Relaxed structures: PtAl2

A uniaxial stress strained PtAl2 along [111]. Positive strain is tensile. The atoms and the rest of the lattice relaxed, so that the only stress is the imposed one.

PtAl2 (Fm-3m), relaxed in rVV10+SOC (our DFT code):
{"group": "Fm-3m", "cell": {"a": 5.974}, "sites": [["Al", "8c", 0.25, 0.25, 0.25], ["Pt", "4a", 0, 0, 0]]}

PtAl2 (Fm-3m), relaxed in MS1 (VASP):
{"group": "Fm-3m", "cell": {"a": 5.905}, "sites": [["Al", "8c", 0.25, 0.25, 0.25], ["Pt", "4a", 0, 0, 0]]}

PtAl2 (Fm-3m), relaxed in TPSS (VASP):
{"group": "Fm-3m", "cell": {"a": 5.923}, "sites": [["Al", "8c", 0.25, 0.25, 0.25], ["Pt", "4a", 0, 0, 0]]}

PtAl2 (Fm-3m), -2.4% uniaxial strain along [111], relaxed in r2SCAN (our DFT code):
{"group": "R-3m", "cell": {"a": 4.211, "c": 9.982}, "sites": [["Al", "6c", 0, 0, 0.2537], ["Pt", "3a", 0, 0, 0]]}

PtAl2 (Fm-3m), -2.4% uniaxial strain along [111], relaxed in PBEsol (VASP):
{"group": "R-3m", "cell": {"a": 4.205, "c": 9.968}, "sites": [["Al", "6c", 0, 0, 0.2537], ["Pt", "3a", 0, 0, 0]]}

PtAl2 (Fm-3m), -2.4% uniaxial strain along [111], relaxed in rVV10+SOC (our DFT code):
{"group": "R-3m", "cell": {"a": 4.26, "c": 10.099}, "sites": [["Al", "6c", 0, 0, 0.2538], ["Pt", "3a", 0, 0, 0]]}

PtAl2 (Fm-3m), -2.4% uniaxial strain along [111], relaxed in MS1 (VASP):
{"group": "R-3m", "cell": {"a": 4.209, "c": 9.981}, "sites": [["Al", "6c", 0, 0, 0.2534], ["Pt", "3a", 0, 0, 0]]}

PtAl2 (Fm-3m), -2.4% uniaxial strain along [111], relaxed in TPSS (VASP):
{"group": "R-3m", "cell": {"a": 4.225, "c": 10.012}, "sites": [["Al", "6c", 0, 0, 0.2539], ["Pt", "3a", 0, 0, 0]]}

PtAl2 (Fm-3m), -2.4% uniaxial strain along [111], relaxed in HSE06 (our DFT code):
{"group": "R-3m", "cell": {"a": 4.206, "c": 9.98}, "sites": [["Al", "6c", 0, 0, 0.2529], ["Pt", "3a", 0, 0, 0]]}

PtAl2 (Fm-3m), -2.4% uniaxial strain along [111], relaxed in rev-vdW-DF2 (CP2K):
{"group": "R-3m", "cell": {"a": 4.234, "c": 10.036}, "sites": [["Al", "6c", 0, 0, 0.2538], ["Pt", "3a", 0, 0, 0]]}

PtAl2 (Fm-3m), -1.2% uniaxial strain along [111], relaxed in r2SCAN (our DFT code):
{"group": "R-3m", "cell": {"a": 4.193, "c": 10.104}, "sites": [["Al", "6c", 0, 0, 0.2517], ["Pt", "3a", 0, 0, 0]]}

PtAl2 (Fm-3m), -1.2% uniaxial strain along [111], relaxed in PBEsol (VASP):
{"group": "R-3m", "cell": {"a": 4.187, "c": 10.09}, "sites": [["Al", "6c", 0, 0, 0.2517], ["Pt", "3a", 0, 0, 0]]}

PtAl2 (Fm-3m), -1.2% uniaxial strain along [111], relaxed in rVV10+SOC (our DFT code):
{"group": "R-3m", "cell": {"a": 4.242, "c": 10.223}, "sites": [["Al", "6c", 0, 0, 0.2518], ["Pt", "3a", 0, 0, 0]]}

PtAl2 (Fm-3m), -1.2% uniaxial strain along [111], relaxed in MS1 (VASP):
{"group": "R-3m", "cell": {"a": 4.192, "c": 10.104}, "sites": [["Al", "6c", 0, 0, 0.2516], ["Pt", "3a", 0, 0, 0]]}

PtAl2 (Fm-3m), -1.2% uniaxial strain along [111], relaxed in TPSS (VASP):
{"group": "R-3m", "cell": {"a": 4.206, "c": 10.135}, "sites": [["Al", "6c", 0, 0, 0.2518], ["Pt", "3a", 0, 0, 0]]}

PtAl2 (Fm-3m), -1.2% uniaxial strain along [111], relaxed in HSE06 (our DFT code):
{"group": "R-3m", "cell": {"a": 4.189, "c": 10.102}, "sites": [["Al", "6c", 0, 0, 0.2513], ["Pt", "3a", 0, 0, 0]]}

PtAl2 (Fm-3m), -1.2% uniaxial strain along [111], relaxed in rev-vdW-DF2 (CP2K):
{"group": "R-3m", "cell": {"a": 4.215, "c": 10.159}, "sites": [["Al", "6c", 0, 0, 0.2518], ["Pt", "3a", 0, 0, 0]]}

PtAl2 (Fm-3m), +1.2% uniaxial strain along [111], relaxed in r2SCAN (our DFT code):
{"group": "R-3m", "cell": {"a": 4.159, "c": 10.35}, "sites": [["Al", "6c", 0, 0, 0.2485], ["Pt", "3a", 0, 0, 0]]}

PtAl2 (Fm-3m), +1.2% uniaxial strain along [111], relaxed in PBEsol (VASP):
{"group": "R-3m", "cell": {"a": 4.153, "c": 10.335}, "sites": [["Al", "6c", 0, 0, 0.2484], ["Pt", "3a", 0, 0, 0]]}

PtAl2 (Fm-3m), +1.2% uniaxial strain along [111], relaxed in rVV10+SOC (our DFT code):
{"group": "R-3m", "cell": {"a": 4.207, "c": 10.472}, "sites": [["Al", "6c", 0, 0, 0.2483], ["Pt", "3a", 0, 0, 0]]}

PtAl2 (Fm-3m), +1.2% uniaxial strain along [111], relaxed in MS1 (VASP):
{"group": "R-3m", "cell": {"a": 4.159, "c": 10.35}, "sites": [["Al", "6c", 0, 0, 0.2486], ["Pt", "3a", 0, 0, 0]]}

PtAl2 (Fm-3m), +1.2% uniaxial strain along [111], relaxed in TPSS (VASP):
{"group": "R-3m", "cell": {"a": 4.171, "c": 10.382}, "sites": [["Al", "6c", 0, 0, 0.2484], ["Pt", "3a", 0, 0, 0]]}

PtAl2 (Fm-3m), +1.2% uniaxial strain along [111], relaxed in HSE06 (our DFT code):
{"group": "R-3m", "cell": {"a": 4.16, "c": 10.348}, "sites": [["Al", "6c", 0, 0, 0.2488], ["Pt", "3a", 0, 0, 0]]}

PtAl2 (Fm-3m), +1.2% uniaxial strain along [111], relaxed in rev-vdW-DF2 (CP2K):
{"group": "R-3m", "cell": {"a": 4.181, "c": 10.406}, "sites": [["Al", "6c", 0, 0, 0.2484], ["Pt", "3a", 0, 0, 0]]}

PtAl2 (Fm-3m), +2.4% uniaxial strain along [111], relaxed in r2SCAN (our DFT code):
{"group": "R-3m", "cell": {"a": 4.14, "c": 10.472}, "sites": [["Al", "6c", 0, 0, 0.2468], ["Pt", "3a", 0, 0, 0]]}

PtAl2 (Fm-3m), +2.4% uniaxial strain along [111], relaxed in PBEsol (VASP):
{"group": "R-3m", "cell": {"a": 4.134, "c": 10.458}, "sites": [["Al", "6c", 0, 0, 0.2468], ["Pt", "3a", 0, 0, 0]]}

PtAl2 (Fm-3m), +2.4% uniaxial strain along [111], relaxed in rVV10+SOC (our DFT code):
{"group": "R-3m", "cell": {"a": 4.189, "c": 10.596}, "sites": [["Al", "6c", 0, 0, 0.2466], ["Pt", "3a", 0, 0, 0]]}

PtAl2 (Fm-3m), +2.4% uniaxial strain along [111], relaxed in MS1 (VASP):
{"group": "R-3m", "cell": {"a": 4.141, "c": 10.472}, "sites": [["Al", "6c", 0, 0, 0.2471], ["Pt", "3a", 0, 0, 0]]}

PtAl2 (Fm-3m), +2.4% uniaxial strain along [111], relaxed in TPSS (VASP):
{"group": "R-3m", "cell": {"a": 4.152, "c": 10.505}, "sites": [["Al", "6c", 0, 0, 0.2467], ["Pt", "3a", 0, 0, 0]]}

PtAl2 (Fm-3m), +2.4% uniaxial strain along [111], relaxed in HSE06 (our DFT code):
{"group": "R-3m", "cell": {"a": 4.142, "c": 10.471}, "sites": [["Al", "6c", 0, 0, 0.2473], ["Pt", "3a", 0, 0, 0]]}

PtAl2 (Fm-3m), +2.4% uniaxial strain along [111], relaxed in rev-vdW-DF2 (CP2K):
{"group": "R-3m", "cell": {"a": 4.162, "c": 10.529}, "sites": [["Al", "6c", 0, 0, 0.2467], ["Pt", "3a", 0, 0, 0]]}

PtAl2 (Fm-3m), +2.4% uniaxial strain along [111], other dimensions held, relaxed in r2SCAN (our DFT code):
{"group": "R-3m", "cell": {"a": 4.175, "c": 10.472}, "sites": [["Al", "6c", 0, 0, 0.2477], ["Pt", "3a", 0, 0, 0]]}

PtAl2 (Fm-3m), +2.4% uniaxial strain along [111], other dimensions held, relaxed in PBEsol (VASP):
{"group": "R-3m", "cell": {"a": 4.169, "c": 10.458}, "sites": [["Al", "6c", 0, 0, 0.2477], ["Pt", "3a", 0, 0, 0]]}

PtAl2 (Fm-3m), +2.4% uniaxial strain along [111], other dimensions held, relaxed in rVV10+SOC (our DFT code):
{"group": "R-3m", "cell": {"a": 4.224, "c": 10.596}, "sites": [["Al", "6c", 0, 0, 0.2475], ["Pt", "3a", 0, 0, 0]]}

PtAl2 (Fm-3m), +2.4% uniaxial strain along [111], other dimensions held, relaxed in MS1 (VASP):
{"group": "R-3m", "cell": {"a": 4.175, "c": 10.472}, "sites": [["Al", "6c", 0, 0, 0.2479], ["Pt", "3a", 0, 0, 0]]}

PtAl2 (Fm-3m), +2.4% uniaxial strain along [111], other dimensions held, relaxed in TPSS (VASP):
{"group": "R-3m", "cell": {"a": 4.188, "c": 10.505}, "sites": [["Al", "6c", 0, 0, 0.2476], ["Pt", "3a", 0, 0, 0]]}

PtAl2 (Fm-3m), +2.4% uniaxial strain along [111], other dimensions held, relaxed in HSE06 (our DFT code):
{"group": "R-3m", "cell": {"a": 4.174, "c": 10.471}, "sites": [["Al", "6c", 0, 0, 0.2481], ["Pt", "3a", 0, 0, 0]]}

PtAl2 (Fm-3m), +2.4% uniaxial strain along [111], other dimensions held, relaxed in rev-vdW-DF2 (CP2K):
{"group": "R-3m", "cell": {"a": 4.198, "c": 10.529}, "sites": [["Al", "6c", 0, 0, 0.2476], ["Pt", "3a", 0, 0, 0]]}
